Relaxed structures: In2GaAlAs4

In In2GaAlAs4, a fraction x of the As atoms was replaced by P. Every composition used one cell of 8 atoms with 4 of these sites, and the atoms and the lattice relaxed.

In2GaAlAs4 (Pmm2), relaxed in PBE+D3 (GPAW):
{"group": "Pmm2", "cell": {"a": 4.181, "b": 8.361, "c": 5.92}, "sites": [["Al", "1b", 0, 0.5, 0.0004], ["As", "1c", 0.5, 0, 0.2328], ["As", "1d", 0.5, 0.5, 0.2283], ["As", "2g", 0, 0.2514, 0.7693], ["Ga", "1a", 0, 0, 0.9997], ["In", "2h", 0.5, 0.2509, 0.5]]}

In2GaAlAs4 (Pmm2), relaxed in r2SCAN+D4 (VASP):
{"group": "Pmm2", "cell": {"a": 4.144, "b": 8.287, "c": 5.879}, "sites": [["Al", "1b", 0, 0.5, 0.0009], ["As", "1c", 0.5, 0, 0.2297], ["As", "1d", 0.5, 0.5, 0.2284], ["As", "2g", 0, 0.2505, 0.7708], ["Ga", "1a", 0, 0, 0.9993], ["In", "2h", 0.5, 0.25, 0.5]]}

In2GaAlAs3P (Pmm2), relaxed in PBE (VASP):
{"group": "Pmm2", "cell": {"a": 4.161, "b": 8.349, "c": 5.912}, "sites": [["Al", "1b", 0, 0.5, 0.997], ["As", "1d", 0.5, 0.5, 0.2288], ["As", "2g", 0, 0.2476, 0.7711], ["Ga", "1a", 0, 0, 0.0112], ["In", "2h", 0.5, 0.2439, 0.4953], ["P", "1c", 0.5, 0, 0.2303]]}

In2GaAlAs3P (Pmm2), relaxed in PBE+D3 (CP2K):
{"group": "Pmm2", "cell": {"a": 4.142, "b": 8.309, "c": 5.888}, "sites": [["Al", "1b", 0, 0.5, 0.9956], ["As", "1d", 0.5, 0.5, 0.2276], ["As", "2g", 0, 0.2472, 0.771], ["Ga", "1a", 0, 0, 0.0135], ["In", "2h", 0.5, 0.2442, 0.4951], ["P", "1c", 0.5, 0, 0.2309]]}

In2GaAlAs2P2 (Pmm2), relaxed in PBE (VASP):
{"group": "Pmm2", "cell": {"a": 4.111, "b": 8.277, "c": 5.859}, "sites": [["Al", "1b", 0, 0.5, 0.0095], ["As", "2g", 0, 0.2512, 0.7717], ["Ga", "1a", 0, 0, 0.0073], ["In", "2h", 0.5, 0.2501, 0.4907], ["P", "1c", 0.5, 0, 0.2305], ["P", "1d", 0.5, 0.5, 0.228]]}

In2GaAlAs2P2 (Pmm2), relaxed in PBE+D3 (GPAW):
{"group": "Pmm2", "cell": {"a": 4.089, "b": 8.226, "c": 5.815}, "sites": [["Al", "1b", 0, 0.5, 0.0096], ["As", "2g", 0, 0.2517, 0.7705], ["Ga", "1a", 0, 0, 0.0067], ["In", "2h", 0.5, 0.2505, 0.4907], ["P", "1c", 0.5, 0, 0.2327], ["P", "1d", 0.5, 0.5, 0.2285]]}

In2GaAlAs2P2 (Pmm2), relaxed in r2SCAN+D4 (VASP):
{"group": "Pmm2", "cell": {"a": 4.052, "b": 8.161, "c": 5.782}, "sites": [["Al", "1b", 0, 0.5, 0.0094], ["As", "2g", 0, 0.2508, 0.772], ["Ga", "1a", 0, 0, 0.0058], ["In", "2h", 0.5, 0.2495, 0.4912], ["P", "1c", 0.5, 0, 0.2292], ["P", "1d", 0.5, 0.5, 0.2292]]}

In2GaAlAsP3 (Pmm2), relaxed in PBE+D3 (CP2K):
{"group": "Pmm2", "cell": {"a": 4.073, "b": 8.113, "c": 5.777}, "sites": [["Al", "1b", 0, 0.5, 0.9871], ["As", "1d", 0.5, 0.5, 0.2263], ["Ga", "1a", 0, 0, 0.005], ["In", "2h", 0.5, 0.2445, 0.5047], ["P", "1c", 0.5, 0, 0.2294], ["P", "2g", 0, 0.2472, 0.7714]]}

In2GaAlP4 (Pmm2), relaxed in PBE+D3 (CP2K):
{"group": "Pmm2", "cell": {"a": 4.024, "b": 8.05, "c": 5.72}, "sites": [["Al", "1b", 0, 0.5, 0.0012], ["Ga", "1a", 0, 0, 0.9984], ["In", "2h", 0.5, 0.2504, 0.5001], ["P", "1c", 0.5, 0, 0.2291], ["P", "1d", 0.5, 0.5, 0.2265], ["P", "2g", 0, 0.2513, 0.7724]]}
